Relaxed structures: SrCu2Ga

In SrCu2Ga, every Cu atom was replaced by Li or Ag. Each began in the structure of SrCu2Ga, and the atoms and the lattice relaxed within its symmetry.

SrCu2Ga (R-3m), relaxed in r2SCAN (VASP):
{"group": "R-3m", "cell": {"a": 4.238, "c": 16.035}, "sites": [["Cu", "6c", 0, 0, 0.1885], ["Ga", "3b", 0, 0, 0.5], ["Sr", "3a", 0, 0, 0]]}

SrCu2Ga (R-3m), relaxed in PBE+D3(BJ) (VASP):
{"group": "R-3m", "cell": {"a": 4.238, "c": 15.694}, "sites": [["Cu", "6c", 0, 0, 0.1918], ["Ga", "3b", 0, 0, 0.5], ["Sr", "3a", 0, 0, 0]]}

SrCu2Ga (R-3m), relaxed in PBE (SIESTA):
{"group": "R-3m", "cell": {"a": 4.306, "c": 15.948}, "sites": [["Cu", "6c", 0, 0, 0.1907], ["Ga", "3b", 0, 0, 0.5], ["Sr", "3a", 0, 0, 0]]}

SrLi2Ga (R-3m), relaxed in PBEsol (GPAW):
{"group": "R-3m", "cell": {"a": 4.595, "c": 15.676}, "sites": [["Ga", "3b", 0, 0, 0.5], ["Li", "6c", 0, 0, 0.2034], ["Sr", "3a", 0, 0, 0]]}

SrLi2Ga (R-3m), relaxed in PBE (SIESTA):
{"group": "R-3m", "cell": {"a": 4.663, "c": 15.605}, "sites": [["Ga", "3b", 0, 0, 0.5], ["Li", "6c", 0, 0, 0.2042], ["Sr", "3a", 0, 0, 0]]}

SrAg2Ga (R-3m), relaxed in PBE+D3(BJ) (VASP):
{"group": "R-3m", "cell": {"a": 4.565, "c": 15.721}, "sites": [["Ag", "6c", 0, 0, 0.2042], ["Ga", "3b", 0, 0, 0.5], ["Sr", "3a", 0, 0, 0]]}

SrAg2Ga (R-3m), relaxed in PBE (SIESTA):
{"group": "R-3m", "cell": {"a": 4.651, "c": 16.052}, "sites": [["Ag", "6c", 0, 0, 0.2028], ["Ga", "3b", 0, 0, 0.5], ["Sr", "3a", 0, 0, 0]]}

SrAg2Ga (R-3m), held on the lattice of SrCu2Ga, relaxed in r2SCAN (VASP):
{"group": "R-3m", "cell": {"a": 4.238, "c": 16.035}, "sites": [["Ag", "6c", 0, 0, 0.2094], ["Ga", "3b", 0, 0, 0.5], ["Sr", "3a", 0, 0, 0]]}

SrAg2Ga (R-3m), held on the lattice of SrCu2Ga, relaxed in PBEsol (GPAW):
{"group": "R-3m", "cell": {"a": 4.234, "c": 15.842}, "sites": [["Ag", "6c", 0, 0, 0.209], ["Ga", "3b", 0, 0, 0.5], ["Sr", "3a", 0, 0, 0]]}

SrAg2Ga (R-3m), held on the lattice of SrCu2Ga, relaxed in PBE (SIESTA):
{"group": "R-3m", "cell": {"a": 4.306, "c": 15.947}, "sites": [["Ag", "6c", 0, 0, 0.2114], ["Ga", "3b", 0, 0, 0.5], ["Sr", "3a", 0, 0, 0]]}
